Tetragonal Cs2KVF7 from first principles

The starting structure is that of CsRb2SiF7 (P4/mbm), with Si replaced by V, Cs replaced by K, and Rb replaced by Cs.

VASP relaxed the atoms and the lattice in PBE+U, with PBE PAW potentials (F, K_sv, V_pv, Cs_sv), a 520 eV cutoff, Gaussian smearing of 0.05 eV, U = 3.25 eV on V d and 3×3×4 k-points along the computed cell's own vectors. r2SCAN was run once at that geometry, with no U, from the same starting spins. The spins are collinear and spin–orbit coupling is left out, so no moment has an orbital part. An atom's moment is the part within a sphere round it, so the atoms' moments needn't add up to the cell's. In a test, such moments on V to Ni lay typically 0.2 to 0.4 μB from measured ordered moments. In a test, a search of spin orders like the one below ended with antiparallel spins for three in four known antiferromagnets, and with parallel ones for seven in eight ferromagnets.

Computing times, on virtual CPUs of a shared Intel Xeon server
Method | k-points | Work | Runs | Total CPU time
PBE+U (VASP) | 3×3×4 | 1 cell of 22 atoms, relaxed | 4 | 97 min
r2SCAN (VASP) | 3×3×4 | 1 cell of 22 atoms, fixed geometry | 1 | 82 min
A total includes any relaxation, mostly from another method's geometry, and further runs for band edges, spin states, other properties or references, whose cells and meshes can differ.

A machine-learned potential finds that the relaxed structure, once disturbed, distorts and gains about 24 meV per atom or more. The PBE+U formation energy is against the pure elements, each relaxed by the same method but with no U on V. It includes the fitted corrections of Wang et al. (2021) that the Materials Project uses: −0.462 eV for each F and −1.700 eV for each V. In a test on known compounds, such values lay typically 0.05 eV per atom from measured enthalpies, and over 0.18 in one case of ten. It doesn't show whether the crystal is stable against other compounds.

The crystal is tetragonal, P4/mbm (No. 127), with a = 8.510 Å, c = 6.261 Å. These and the sites are of the conventional cell, and the computed one has 22 atoms.

Element | Site | Position | Spin moment in PBE+U (μB) | Spin moment in r2SCAN (μB)
F | 8k | 0.1106, 0.3894, 0.2106 | −0.01 | −0.01
F | 2b | 0, 0, 1/2 | 0.00 | 0.00
F | 4g | 0.3419, 0.1581, 0 | 0.01 | 0.01
K | 2a | 0, 0, 0 | 0.00 | 0.00
V | 2d | 0, 1/2, 0 | 0.98 | 0.96
Cs | 4h | 0.3073, 0.1927, 1/2 | 0.00 | 0.00

Property | Method and value
Net spin moment of the 22-atom cell | PBE+U gives 2.00 μB, r2SCAN gives 2.01 μB
Formation energy | PBE+U gives −3.106 eV/atom
Volume | PBE+U gives 20.61 Å³ per atom

In PBE+U the state given has parallel spins, and a gap at the computed k-points. Its spins started with sizes of 3 μB on V. The crystal was first relaxed from a start with parallel spins, and one other pattern of signs was then tried at that geometry. The first state is the one given. The other had antiparallel spins that cancel, and lay within 1 meV per atom of V of it, above or below. So small a difference leaves the true order open. The relaxation kept the symmetry of the atoms and their starting spins. Any distortions of under 0.02 Å were then averaged out.